Relaxed structures: Y3Sc2Al2N7

In Y3Sc2Al2N7, one N atom in 21 (site 2 of 7) was replaced by C, O or S. All runs used one cell of 42 atoms, in which the atoms and the lattice relaxed.

Y3Sc2Al2N7 (R3m), relaxed in r2SCAN (VASP):
{"group": "R3m", "cell": {"a": 3.236, "c": 55.066}, "sites": [["Al", "3a", 0, 0, 0.5749], ["Al", "3a", 0, 0, 0.9957], ["N", "3a", 0, 0, 0.0686], ["N", "3a", 0, 0, 0.2214], ["N", "3a", 0, 0, 0.3492], ["N", "3a", 0, 0, 0.502], ["N", "3a", 0, 0, 0.642], ["N", "3a", 0, 0, 0.7882], ["N", "3a", 0, 0, 0.9285], ["Sc", "3a", 0, 0, 0.1451], ["Sc", "3a", 0, 0, 0.2853], ["Y", "3a", 0, 0, 0.4285], ["Y", "3a", 0, 0, 0.7087], ["Y", "3a", 0, 0, 0.8618]]}

C substituting for N (site 2 of 7) in Y3Sc2Al2N7 (R3m), 1 in 21, relaxed in r2SCAN (VASP):
42
Lattice="-0.0001 5.6294 -0.0001 4.8751 2.8146 -0.0002 -1.6245 -0.9379 -18.3038" pbc="T T T"
N 1.626 0.944 -17.436
N -0.004 3.751 -17.437
N 3.255 3.751 -17.437
Y 1.626 2.816 -15.993
Y 0.002 5.629 -15.993
Y 3.249 5.629 -15.993
N 0.001 1.877 -14.541
N 3.251 1.877 -14.541
N 1.626 4.692 -14.541
Y 1.625 0.939 -13.076
Y 0.001 3.754 -13.076
Y 3.251 3.752 -13.076
N 0.001 0 -11.631
N 1.626 2.815 -11.631
N 3.251 5.63 -11.629
Sc -0.004 1.879 -10.329
Sc 1.63 4.694 -10.33
Sc 3.251 7.501 -10.33
N -0.005 3.75 -9.044
N 3.251 3.759 -9.044
N 1.63 6.565 -9.044
Y 0.001 0 -7.603
Y 1.626 2.815 -7.603
Y 3.251 5.63 -7.527
N 0.034 1.857 -6.161
N 3.25 1.916 -6.161
N 1.591 4.672 -6.161
Al 1.56 0.975 -5.012
Al 3.25 3.678 -5.012
Al 0.064 3.79 -5.011
C 3.249 5.629 -3.987
N -0.001 0 -3.923
N 1.624 2.814 -3.923
Sc 0.008 1.871 -2.645
Sc 3.249 1.886 -2.646
Sc 1.615 4.686 -2.645
N -0.007 3.749 -1.346
N 3.25 3.761 -1.346
N 1.632 6.563 -1.346
Al 3.249 5.629 -0.252
Al 0 0 -0.233
Al 1.625 2.815 -0.233

C substituting for N (site 2 of 7) in Y3Sc2Al2N7 (R3m), 1 in 21, relaxed in PBE (VASP):
42
Lattice="-0.0005 5.6536 0.0001 4.8954 2.8264 0.0002 -1.6324 -0.9425 -18.3334" pbc="T T T"
N 1.632 0.948 -17.456
N -0.005 3.767 -17.456
N 3.268 3.766 -17.456
Y 1.632 2.828 -16.013
Y 0.001 5.653 -16.013
Y 3.262 5.653 -16.013
N 0 1.885 -14.561
N 3.264 1.884 -14.561
N 1.632 4.711 -14.562
Y 1.631 0.943 -13.095
Y 0 3.769 -13.095
Y 3.264 3.768 -13.095
N 0 0 -11.652
N 1.631 2.827 -11.651
N 3.263 5.653 -11.648
Sc -0.004 1.887 -10.347
Sc 1.635 4.713 -10.347
Sc 3.263 7.533 -10.347
N -0.005 3.766 -9.062
N 3.263 3.773 -9.062
N 1.635 6.593 -9.062
Y 0 0 -7.618
Y 1.631 2.827 -7.618
Y 3.263 5.653 -7.547
N 0.032 1.865 -6.18
N 3.263 1.922 -6.18
N 1.598 4.692 -6.179
Al 1.574 0.975 -5.023
Al 3.263 3.702 -5.022
Al 0.057 3.802 -5.022
C 3.263 5.653 -3.99
N -0.001 0 -3.923
N 1.631 2.826 -3.923
Sc 0.006 1.879 -2.651
Sc 3.262 1.893 -2.651
Sc 1.623 4.706 -2.651
N -0.007 3.765 -1.351
N 3.263 3.777 -1.351
N 1.638 6.591 -1.351
Al 0.001 0.001 -0.23
Al 1.633 2.827 -0.23
Al 3.263 5.653 -0.248

O substituting for N (site 2 of 7) in Y3Sc2Al2N7 (R3m), 1 in 21, spin-polarized, relaxed in r2SCAN (VASP):
42
Lattice="0.0102 5.589 -0.0062 4.8556 2.8034 -0.0123 -1.5835 -0.9143 -18.4015" pbc="T T T"
N 1.638 0.947 -17.574
N 0.024 3.736 -17.577
N 3.262 3.743 -17.58
Y 1.637 2.807 -16.051
Y 0.026 5.597 -16.051
Y 3.259 5.604 -16.057
N 0.026 1.876 -14.635
N 3.26 1.882 -14.641
N 1.649 4.674 -14.641
Y 3.263 3.744 -13.155
Y 1.64 0.948 -13.149
Y 0.03 3.739 -13.149
N 0.025 0.014 -11.681
N 1.647 2.812 -11.687
N 3.269 5.609 -11.691
Sc 0.028 1.881 -10.421
Sc 1.656 4.678 -10.427
Sc 3.275 7.47 -10.434
N 0.033 3.741 -9.077
N 3.266 3.748 -9.084
N 1.655 6.538 -9.084
Y 0.031 0.021 -7.707
Y 1.655 2.814 -7.714
Y 3.277 5.614 -7.655
N 0.02 1.888 -6.132
N 1.666 4.684 -6.142
N 3.277 7.46 -6.144
Al 1.547 1.003 -5.124
Al 3.264 3.635 -5.13
Al 0.153 3.811 -5.143
N 1.626 2.8 -3.955
N 0.005 0.002 -3.949
O 3.214 5.577 -3.872
Sc 0.027 1.848 -2.616
Sc 3.236 1.897 -2.622
Sc 1.6 4.646 -2.613
N 1.62 0.937 -1.403
N 0 3.722 -1.404
N 3.244 3.732 -1.409
Al 1.605 2.783 -0.199
Al 4.835 2.796 -0.205
Al 3.231 5.587 -0.219

O substituting for N (site 2 of 7) in Y3Sc2Al2N7 (R3m), 1 in 21, spin-polarized, relaxed in PBE (VASP):
42
Lattice="0.0072 5.6159 -0.0049 4.8742 2.8141 -0.0099 -1.5967 -0.9218 -18.4367" pbc="T T T"
N 1.644 0.951 -17.596
N 0.022 3.754 -17.597
N 3.273 3.758 -17.601
Y 1.64 2.818 -16.074
Y 0.021 5.623 -16.074
Y 3.267 5.627 -16.078
N 0.022 1.884 -14.658
N 3.27 1.887 -14.663
N 1.649 4.693 -14.663
Y 1.642 0.949 -13.171
Y 0.023 3.755 -13.171
Y 3.27 3.758 -13.176
N 0.019 0.011 -11.704
N 1.646 2.821 -11.709
N 3.273 5.631 -11.712
Sc 3.277 7.501 -10.452
Sc 0.02 1.886 -10.442
Sc 1.654 4.696 -10.447
N 0.023 3.754 -9.098
N 3.27 3.759 -9.104
N 1.651 6.564 -9.104
Y 0.023 0.015 -7.727
Y 1.652 2.822 -7.732
Y 3.278 5.634 -7.675
N 0.009 1.891 -6.155
N 1.66 4.7 -6.162
N 3.276 7.488 -6.164
Al 0.133 3.818 -5.152
Al 1.546 1.003 -5.14
Al 3.269 3.647 -5.145
N 0.004 0.002 -3.952
N 1.631 2.812 -3.957
O 3.237 5.61 -3.88
Sc 0.032 1.857 -2.617
Sc 3.251 1.909 -2.622
Sc 1.603 4.667 -2.617
N 1.628 0.94 -1.407
N 0.001 3.742 -1.408
N 3.255 3.75 -1.411
Al -0.012 -0.004 -0.187
Al 1.618 2.802 -0.192
Al 3.247 5.616 -0.213

S substituting for N (site 2 of 7) in Y3Sc2Al2N7 (R3m), 1 in 21, spin-polarized, relaxed in r2SCAN (VASP):
42
Lattice="0.0467 5.6301 -0.0236 4.9459 2.8555 -0.0472 -1.5148 -0.8746 -18.5468" pbc="T T T"
N 1.719 1.004 -17.7
N 0.087 3.786 -17.696
N 3.393 3.815 -17.724
Y 3.392 5.694 -16.168
Y 1.734 2.873 -16.145
Y 0.12 5.669 -16.145
N 0.104 1.93 -14.756
N 1.769 4.757 -14.777
N 3.434 7.583 -14.803
Y 1.748 1.013 -13.257
Y 0.134 3.813 -13.258
Y 3.416 3.836 -13.28
N 3.442 5.722 -11.856
N 1.777 2.894 -11.833
N 0.16 5.695 -11.833
Sc 1.81 4.78 -10.561
Sc 3.469 7.595 -10.584
Sc 0.131 1.955 -10.536
N 3.434 3.864 -9.254
N 1.828 6.645 -9.254
N 0.139 3.815 -9.226
Y 1.812 2.898 -7.869
Y 0.134 0.093 -7.845
Y 3.452 5.729 -7.756
N 0.217 2.007 -6.352
N 3.557 7.643 -6.399
N 1.723 4.73 -6.316
Al 0.264 3.888 -5.335
Al 3.226 3.455 -5.168
Al 1.323 1.04 -5.144
S 3.336 5.662 -4.142
N -0.001 0.034 -3.976
N 1.693 2.811 -4
Sc 1.579 4.647 -2.577
Sc 0.116 1.828 -2.507
Sc 3.305 2.015 -2.53
N 0.037 3.757 -1.374
N 3.334 3.823 -1.398
N 1.743 6.578 -1.398
Al 3.243 5.608 -0.213
Al 1.578 2.785 -0.102
Al 4.912 8.432 -0.149

S substituting for N (site 2 of 7) in Y3Sc2Al2N7 (R3m), 1 in 21, spin-polarized, relaxed in PBE (VASP):
42
Lattice="0.0112 5.6686 -0.0071 4.926 2.844 -0.0142 -1.6016 -0.9247 -18.5751" pbc="T T T"
N 1.672 0.98 -17.699
N 0.024 3.788 -17.698
N 3.33 3.796 -17.706
Y 1.669 2.856 -16.142
Y 0.039 5.679 -16.142
Y 3.31 5.685 -16.149
N 0.033 1.907 -14.762
N 1.679 4.744 -14.766
N 3.325 7.581 -14.776
Y 1.67 0.967 -13.256
Y 0.038 3.796 -13.257
Y 3.318 3.8 -13.263
N 1.674 2.855 -11.826
N 0.04 5.685 -11.826
N 3.32 5.691 -11.83
Sc 3.328 7.574 -10.553
Sc 0.028 1.913 -10.539
Sc 1.69 4.75 -10.546
N 0.026 3.789 -9.223
N 3.316 3.813 -9.232
N 1.691 6.627 -9.232
Y 0.034 0.024 -7.851
Y 1.683 2.855 -7.858
Y 3.323 5.693 -7.728
N 0.073 1.91 -6.334
N 3.336 1.946 -6.341
N 1.635 4.719 -6.332
Al 1.386 1.076 -5.196
Al 3.27 3.5 -5.203
Al 0.241 3.914 -5.246
S 3.294 5.677 -4.1
N 0.003 0.01 -3.985
N 1.656 2.836 -3.992
Sc 0.116 1.832 -2.52
Sc 3.29 2.022 -2.527
Sc 1.545 4.667 -2.538
N -0.01 3.769 -1.368
N 3.296 3.822 -1.375
N 1.689 6.606 -1.375
Al 3.28 5.668 -0.194
Al 1.631 2.83 -0.086
Al 4.923 8.503 -0.1
